Ag4B3C (P-6m2)

This crystal was built from LiB (P63/mmc) by replacing Li by Ag, then replacing 25% of the B by C in an ordered pattern.

The geometry is from r2SCAN (VASP, 520 eV cutoff) under symmetry constraints. Values from PBEsol (VASP) and the machine-learned potential SevenNet-0 follow a separate relaxation.

Computing times, on virtual CPUs of a shared Intel Xeon server
Method | k-points | One run
r2SCAN (VASP) | 11×11×6 | 3.8 min on 1 CPU
PBEsol (VASP) | 11×11×6 | 88 s on 1 CPU
LAK (VASP) | 11×11×6 | 6.6 min on 1 CPU
SevenNet-0 | n/a | under 1 s on 1 CPU
One run is the wall time to compute the 8-atom cell from scratch, at fixed geometry with those k-points, plus any analysis of its bands, orbitals and charges, which differs between methods.

A machine-learned potential finds that this structure, once disturbed, distorts and gains at least 59 meV per atom. The formation energy's elemental references include diamond-cubic C. The density of states is a broadened average over interpolated bands, and can be 20% or more from the value at the Fermi level itself.

Property | r2SCAN | PBEsol | SevenNet-0
Formation energy (eV/atom) | 0.524 | 0.563 | 0.394
Volume per atom (Å³) | 13.11 | 12.43 | 12.61
Bulk modulus (GPa) | n/a | n/a | 111
Density of states within 0.4 eV of E_F (states/eV per atom) | 0.23 | 0.24 | n/a

It has no band gap in r2SCAN, and the states at the Fermi level are mainly Ag d, Ag s and B p.

At 0 K, SevenNet-0 finds it unstable, with imaginary vibration at the zone centre (down to 100i cm⁻¹). In r2SCAN it is unstable against its elements.

data_Ag4B3C
_symmetry_space_group_name_H-M 'P-6m2'
_symmetry_Int_Tables_number 187
_cell_length_a 4.49
_cell_length_b 4.49
_cell_length_c 6.01
_cell_angle_alpha 90
_cell_angle_beta 90
_cell_angle_gamma 120
loop_
_atom_site_label
_atom_site_fract_x
_atom_site_fract_y
_atom_site_fract_z
Ag1 0.3333 0.6667 0
Ag2 0.3333 0.6667 0.5
Ag3 0.6667 0.3333 0.2606
C1 0 0 0
B1 0 0 0.5
B2 0 0 0.2382